Relaxed structures: Ba3MoO6

In Ba3MoO6, a fraction x of the Mo atoms was replaced by W. Every composition used one cell of 20 atoms with 2 of these sites, and the atoms and the lattice relaxed.

Ba3MoO6 (R-3), relaxed in r2SCAN (VASP):
{"group": "R-3", "cell": {"a": 10.305, "c": 11.999}, "sites": [["Ba", "18f", 0.04, 0.2693, 0.2066], ["Mo", "3a", 0, 0, 0], ["Mo", "3b", 0, 0, 0.5], ["O", "18f", 0.0225, 0.1676, 0.4103], ["O", "18f", 0.0249, 0.1637, 0.9057]]}

Ba3MoO6 (R-3), relaxed in PBEsol (VASP):
{"group": "R-3", "cell": {"a": 10.221, "c": 11.899}, "sites": [["Ba", "18f", 0.0406, 0.2694, 0.2059], ["Mo", "3a", 0, 0, 0], ["Mo", "3b", 0, 0, 0.5], ["O", "18f", 0.0236, 0.1693, 0.41], ["O", "18f", 0.0251, 0.1647, 0.905]]}

Ba3MoO6 (R-3), relaxed in vdW-DF3-opt1 (Quantum ESPRESSO):
{"group": "R-3", "cell": {"a": 10.263, "c": 11.941}, "sites": [["Ba", "18f", 0.0401, 0.2695, 0.2065], ["Mo", "3a", 0, 0, 0], ["Mo", "3b", 0, 0, 0.5], ["O", "18f", 0.0215, 0.168, 0.4099], ["O", "18f", 0.025, 0.1645, 0.9054]]}

Ba6MoWO12 (R-3), relaxed in r2SCAN (VASP):
{"group": "R-3", "cell": {"a": 10.303, "c": 12.045}, "sites": [["Ba", "18f", 0.0398, 0.2697, 0.2077], ["Mo", "3b", 0, 0, 0.5], ["O", "18f", 0.0221, 0.1675, 0.4107], ["O", "18f", 0.025, 0.1641, 0.9056], ["W", "3a", 0, 0, 0]]}

Ba6MoWO12 (R-3), relaxed in PBEsol (VASP):
{"group": "R-3", "cell": {"a": 10.219, "c": 11.949}, "sites": [["Ba", "18f", 0.0405, 0.2698, 0.2071], ["Mo", "3b", 0, 0, 0.5], ["O", "18f", 0.0231, 0.1692, 0.4103], ["O", "18f", 0.0253, 0.1652, 0.9048], ["W", "3a", 0, 0, 0]]}

Ba6MoWO12 (R-3), relaxed in vdW-DF3-opt1 (Quantum ESPRESSO):
{"group": "R-3", "cell": {"a": 10.256, "c": 11.988}, "sites": [["Ba", "18f", 0.0398, 0.2698, 0.2076], ["Mo", "3b", 0, 0, 0.5], ["O", "18f", 0.0211, 0.1679, 0.4103], ["O", "18f", 0.025, 0.1646, 0.9054], ["W", "3a", 0, 0, 0]]}

Ba3WO6 (R-3), relaxed in PBEsol (VASP):
{"group": "R-3", "cell": {"a": 10.24, "c": 11.945}, "sites": [["Ba", "18f", 0.0397, 0.2691, 0.207], ["O", "18f", 0.024, 0.1697, 0.41], ["O", "18f", 0.0248, 0.1648, 0.9048], ["W", "3a", 0, 0, 0], ["W", "3b", 0, 0, 0.5]]}

Ba3WO6 (R-3), relaxed in vdW-DF3-opt1 (Quantum ESPRESSO):
{"group": "R-3", "cell": {"a": 10.274, "c": 11.977}, "sites": [["Ba", "18f", 0.0391, 0.2692, 0.2076], ["O", "18f", 0.0219, 0.168, 0.4101], ["O", "18f", 0.0246, 0.1643, 0.9053], ["W", "3a", 0, 0, 0], ["W", "3b", 0, 0, 0.5]]}
